Relaxed structures: Sr4YSe5

In Sr4YSe5, one Sr atom in 16 was replaced by Zr or Hf. All runs used one cell of 40 atoms, in which the atoms and the lattice relaxed.

Sr4YSe5 (I4/m), relaxed in N12 (VASP):
{"group": "I4/m", "cell": {"a": 9.61, "c": 6.084}, "sites": [["Se", "2b", 0, 0, 0.5], ["Se", "8h", 0.0954, 0.7139, 0], ["Sr", "8h", 0.0966, 0.7002, 0.5], ["Y", "2a", 0, 0, 0]]}

Zr substituting for Sr in Sr4YSe5 (I4/m), 1 in 16, relaxed in r2SCAN (our DFT code):
40
Lattice="0.0069 -9.6554 -6.1126 -9.6354 0.0069 6.1126 -9.6354 0.0069 -6.1126" pbc="T T T"
Se -9.639 -9.639 -9.175
Sr -8.671 -6.75 -9.186
Sr -12.564 -8.721 -9.135
Y -19.198 -9.597 -6.113
Y -9.73 -9.596 -6.113
Se -2.744 -8.753 -6.113
Se -12.546 -8.66 -6.113
Sr -5.73 -7.713 -6.113
Zr -15.301 -7.568 -6.113
Se -8.7 -6.862 -6.113
Sr -11.592 -5.788 -6.113
Se -14.472 -4.89 -6.113
Sr -7.652 -3.832 -6.113
Se -10.527 -2.739 -6.113
Se -15.396 -7.637 -3.184
Y -14.473 -4.936 -3.247
Se -9.639 -9.639 -3.05
Sr -12.564 -8.721 -3.09
Se -11.671 -5.761 -3.056
Se -2.036 -5.768 -3.057
Se -17.214 -3.888 -3.057
Se -7.579 -3.894 -3.055
Sr -10.577 -2.895 -3.061
Se -13.54 -2.077 -3.06
Se -3.905 -2.084 -3.053
Sr -6.732 -0.904 -3.075
Sr -8.671 -6.75 -3.039
Se -5.761 -7.644 -2.929
Y -4.837 -4.943 -2.866
Se -8.545 -6.887 0
Sr -11.518 -5.772 0
Se -14.423 -4.835 0
Sr -7.692 -3.912 0
Se -10.563 -2.741 0
Sr -3.912 -1.988 0
Sr -13.555 -1.896 0
Se -6.92 -0.895 0
Se -16.437 -0.752 0
Sr -10.577 -2.895 3.061
Sr -6.732 -0.904 3.075

Zr substituting for Sr in Sr4YSe5 (I4/m), 1 in 16, relaxed in PBEsol (our DFT code):
40
Lattice="0.0104 -9.5296 -6.0299 -9.5046 0.0104 6.0299 -9.5046 0.0104 -6.0299" pbc="T T T"
Sr -8.557 -6.656 -9.059
Se -9.505 -9.508 -9.049
Sr -12.39 -8.609 -9.017
Y -18.938 -9.468 -6.03
Y -9.597 -9.466 -6.03
Se -2.708 -8.642 -6.03
Se -12.398 -8.528 -6.03
Sr -5.648 -7.616 -6.03
Zr -15.112 -7.507 -6.03
Se -8.573 -6.761 -6.03
Sr -11.422 -5.695 -6.03
Se -14.284 -4.852 -6.03
Sr -7.546 -3.768 -6.03
Se -10.392 -2.703 -6.03
Se -15.187 -7.529 -3.152
Y -14.268 -4.845 -3.163
Se -9.505 -9.508 -3.011
Sr -12.39 -8.609 -3.043
Sr -8.557 -6.656 -3.001
Se -11.514 -5.687 -3.014
Se -2.009 -5.697 -3.016
Se -16.974 -3.827 -3.015
Se -7.47 -3.837 -3.015
Sr -10.426 -2.855 -3.019
Se -3.848 -2.057 -3.013
Se -13.353 -2.047 -3.017
Sr -6.642 -0.887 -3.032
Se -5.682 -7.54 -2.878
Y -4.764 -4.856 -2.867
Se -8.401 -6.797 0
Sr -11.342 -5.698 0
Se -14.217 -4.767 0
Sr -7.59 -3.853 0
Se -10.422 -2.705 0
Sr -3.867 -1.97 0
Sr -13.364 -1.864 0
Se -6.834 -0.883 0
Se -16.197 -0.72 0
Sr -10.426 -2.855 3.019
Sr -6.642 -0.887 3.032

Zr substituting for Sr in Sr4YSe5 (I4/m), 1 in 16, relaxed in N12 (VASP):
40
Lattice="0.0073 -9.5542 -6.0484 -9.5253 0.0073 6.0484 -9.5253 0.0073 -6.0484" pbc="T T T"
Se -9.528 -9.537 -9.08
Sr -8.571 -6.679 -9.094
Sr -12.423 -8.622 -9.031
Y -18.978 -9.496 -6.048
Y -9.619 -9.491 -6.048
Se -2.701 -8.654 -6.048
Se -12.414 -8.573 -6.048
Sr -5.666 -7.63 -6.048
Zr -15.102 -7.457 -6.048
Se -8.604 -6.797 -6.048
Sr -11.476 -5.737 -6.048
Se -14.303 -4.81 -6.048
Sr -7.561 -3.799 -6.048
Se -10.4 -2.701 -6.048
Se -15.226 -7.564 -3.159
Y -14.309 -4.901 -3.235
Sr -12.423 -8.622 -3.065
Se -9.528 -9.537 -3.016
Sr -8.571 -6.679 -3.003
Se -11.542 -5.699 -3.023
Se -2.017 -5.706 -3.026
Se -17.012 -3.851 -3.024
Se -7.487 -3.858 -3.024
Sr -10.46 -2.864 -3.03
Se -13.387 -2.058 -3.028
Se -3.862 -2.065 -3.02
Sr -6.657 -0.903 -3.042
Se -5.701 -7.571 -2.889
Y -4.784 -4.909 -2.814
Se -8.431 -6.826 0
Sr -11.389 -5.707 0
Se -14.257 -4.788 0
Sr -7.6 -3.879 0
Se -10.44 -2.703 0
Sr -3.861 -1.954 0
Sr -13.401 -1.881 0
Se -6.851 -0.882 0
Se -16.246 -0.726 0
Sr -10.46 -2.864 3.03
Sr -6.657 -0.903 3.042

Zr substituting for Sr in Sr4YSe5 (I4/m), 1 in 16, relaxed in HSE06 (our DFT code):
40
Lattice="0.0057 -9.6439 -6.1048 -9.6206 0.0057 6.1048 -9.6206 0.0057 -6.1048" pbc="T T T"
Se -9.626 -9.627 -9.168
Sr -8.65 -6.739 -9.179
Sr -12.553 -8.704 -9.114
Y -19.162 -9.58 -6.105
Y -9.734 -9.573 -6.105
Se -12.522 -8.658 -6.105
Se -2.73 -8.744 -6.105
Sr -5.722 -7.703 -6.105
Zr -15.247 -7.534 -6.105
Se -8.693 -6.864 -6.105
Sr -11.596 -5.798 -6.105
Se -14.445 -4.867 -6.105
Sr -7.634 -3.831 -6.105
Se -10.502 -2.721 -6.105
Y -14.453 -4.955 -3.276
Se -15.377 -7.636 -3.183
Sr -12.553 -8.704 -3.096
Se -11.652 -5.753 -3.051
Se -2.031 -5.759 -3.054
Se -17.186 -3.886 -3.053
Se -7.566 -3.892 -3.052
Sr -10.566 -2.896 -3.058
Se -13.522 -2.083 -3.057
Sr -6.719 -0.905 -3.071
Se -9.626 -9.627 -3.042
Sr -8.65 -6.739 -3.03
Se -3.902 -2.089 -3.048
Se -5.756 -7.641 -2.922
Y -4.833 -4.961 -2.829
Se -8.532 -6.889 0
Sr -11.506 -5.766 0
Se -14.401 -4.834 0
Sr -7.671 -3.922 0
Se -10.543 -2.726 0
Sr -3.907 -1.986 0
Sr -13.541 -1.893 0
Se -6.926 -0.89 0
Se -16.417 -0.749 0
Sr -10.566 -2.896 3.058
Sr -6.719 -0.905 3.071

Hf substituting for Sr in Sr4YSe5 (I4/m), 1 in 16, relaxed in r2SCAN (our DFT code):
40
Lattice="0.008 -9.6452 -6.1046 -9.621 0.008 6.1046 -9.621 0.008 -6.1046" pbc="T T T"
Se -9.626 -9.627 -9.161
Sr -8.666 -6.741 -9.169
Sr -12.54 -8.716 -9.129
Y -19.18 -9.592 -6.105
Y -9.717 -9.583 -6.105
Se -2.747 -8.745 -6.105
Se -12.596 -8.621 -6.105
Sr -5.719 -7.707 -6.105
Hf -15.278 -7.559 -6.105
Se -8.679 -6.849 -6.105
Sr -11.563 -5.771 -6.105
Se -14.464 -4.929 -6.105
Sr -7.634 -3.819 -6.105
Se -10.51 -2.739 -6.105
Se -15.375 -7.631 -3.233
Y -14.446 -4.919 -3.23
Sr -12.54 -8.716 -3.08
Se -11.651 -5.758 -3.051
Se -2.03 -5.766 -3.054
Se -17.188 -3.882 -3.052
Se -7.567 -3.89 -3.053
Sr -10.56 -2.89 -3.056
Se -13.521 -2.072 -3.055
Sr -6.728 -0.908 -3.068
Se -9.626 -9.627 -3.048
Sr -8.666 -6.741 -3.04
Se -3.9 -2.08 -3.049
Se -5.754 -7.639 -2.872
Y -4.825 -4.927 -2.874
Se -8.471 -6.891 0
Sr -11.489 -5.768 0
Se -14.395 -4.834 0
Sr -7.682 -3.893 0
Se -10.55 -2.738 0
Sr -3.911 -2.006 0
Sr -13.529 -1.899 0
Se -6.908 -0.89 0
Se -16.388 -0.698 0
Sr -10.56 -2.89 3.056
Sr -6.728 -0.908 3.068

Hf substituting for Sr in Sr4YSe5 (I4/m), 1 in 16, relaxed in PBEsol (our DFT code):
40
Lattice="0.0113 -9.5222 -6.0237 -9.4945 0.0113 6.0237 -9.4945 0.0113 -6.0237" pbc="T T T"
Se -9.495 -9.5 -9.038
Sr -12.372 -8.605 -9.013
Sr -8.555 -6.649 -9.045
Y -18.93 -9.467 -6.024
Y -9.586 -9.458 -6.024
Se -2.712 -8.637 -6.024
Se -12.438 -8.499 -6.024
Sr -5.641 -7.612 -6.024
Hf -15.097 -7.504 -6.024
Se -8.558 -6.751 -6.024
Sr -11.402 -5.682 -6.024
Se -14.281 -4.885 -6.024
Sr -7.534 -3.757 -6.024
Se -10.38 -2.704 -6.024
Se -15.172 -7.524 -3.193
Y -14.248 -4.828 -3.144
Se -9.495 -9.5 -3.01
Sr -12.372 -8.605 -3.034
Sr -8.555 -6.649 -3.002
Se -11.5 -5.685 -3.01
Se -2.005 -5.696 -3.014
Se -16.956 -3.823 -3.011
Se -7.462 -3.834 -3.013
Sr -10.414 -2.851 -3.015
Se -3.844 -2.051 -3.011
Se -13.338 -2.04 -3.013
Sr -6.639 -0.891 -3.025
Y -4.753 -4.84 -2.88
Se -5.677 -7.535 -2.831
Se -8.346 -6.802 0
Sr -11.321 -5.695 0
Se -14.198 -4.765 0
Sr -7.584 -3.839 0
Se -10.413 -2.704 0
Sr -3.866 -1.983 0
Sr -13.344 -1.867 0
Se -6.824 -0.88 0
Se -16.161 -0.674 0
Sr -10.414 -2.851 3.015
Sr -6.639 -0.891 3.025

Hf substituting for Sr in Sr4YSe5 (I4/m), 1 in 16, relaxed in N12 (VASP):
40
Lattice="0.0086 -9.544 -6.0405 -9.511 0.0086 6.0405 -9.511 0.0086 -6.0405" pbc="T T T"
Se -9.515 -9.527 -9.067
Sr -8.566 -6.671 -9.076
Sr -12.399 -8.617 -9.026
Y -18.962 -9.494 -6.04
Y -9.604 -9.478 -6.04
Se -2.703 -8.647 -6.04
Se -12.471 -8.529 -6.04
Sr -5.653 -7.623 -6.04
Hf -15.075 -7.439 -6.041
Se -8.582 -6.783 -6.04
Sr -11.447 -5.719 -6.04
Se -14.295 -4.848 -6.041
Sr -7.542 -3.787 -6.04
Se -10.382 -2.702 -6.04
Se -15.205 -7.558 -3.214
Y -14.282 -4.884 -3.222
Sr -12.399 -8.617 -3.055
Se -9.515 -9.527 -3.014
Sr -8.566 -6.671 -3.005
Se -11.522 -5.697 -3.018
Se -2.011 -5.705 -3.023
Se -7.476 -3.854 -3.021
Se -16.987 -3.845 -3.019
Sr -10.444 -2.859 -3.026
Se -13.368 -2.052 -3.023
Se -3.857 -2.061 -3.017
Sr -6.653 -0.908 -3.035
Se -5.694 -7.566 -2.826
Y -4.771 -4.892 -2.819
Se -8.352 -6.83 0
Sr -11.359 -5.702 0
Se -14.228 -4.786 0
Sr -7.592 -3.859 0
Se -10.428 -2.7 0
Sr -3.861 -1.974 0
Sr -13.376 -1.884 0
Se -6.839 -0.876 0
Se -16.197 -0.669 0
Sr -10.444 -2.859 3.026
Sr -6.653 -0.908 3.035

Hf substituting for Sr in Sr4YSe5 (I4/m), 1 in 16, relaxed in HSE06 (our DFT code):
40
Lattice="0.0068 -9.6336 -6.0976 -9.6067 0.0068 6.0976 -9.6067 0.0068 -6.0976" pbc="T T T"
Se -9.613 -9.616 -9.156
Sr -8.647 -6.731 -9.162
Sr -12.529 -8.7 -9.11
Y -19.147 -9.576 -6.098
Y -9.723 -9.56 -6.098
Se -2.732 -8.735 -6.098
Se -12.567 -8.619 -6.098
Sr -5.711 -7.697 -6.098
Hf -15.225 -7.528 -6.098
Se -8.672 -6.851 -6.098
Sr -11.565 -5.779 -6.098
Se -14.437 -4.902 -6.098
Sr -7.619 -3.819 -6.098
Se -10.486 -2.722 -6.098
Y -14.426 -4.936 -3.258
Se -15.356 -7.628 -3.228
Sr -12.529 -8.7 -3.085
Se -2.027 -5.757 -3.052
Sr -10.55 -2.891 -3.054
Se -13.503 -2.077 -3.052
Sr -6.715 -0.909 -3.063
Se -9.613 -9.616 -3.039
Sr -8.647 -6.731 -3.033
Se -11.634 -5.751 -3.046
Se -17.161 -3.881 -3.048
Se -7.554 -3.888 -3.049
Se -3.897 -2.084 -3.045
Se -5.75 -7.635 -2.87
Y -4.82 -4.943 -2.84
Se -8.461 -6.892 0
Sr -11.477 -5.76 0
Se -14.375 -4.832 0
Sr -7.665 -3.9 0
Se -10.531 -2.724 0
Sr -3.907 -2.002 0
Sr -13.515 -1.897 0
Se -6.914 -0.884 0
Se -16.37 -0.699 0
Sr -10.55 -2.891 3.054
Sr -6.715 -0.909 3.063
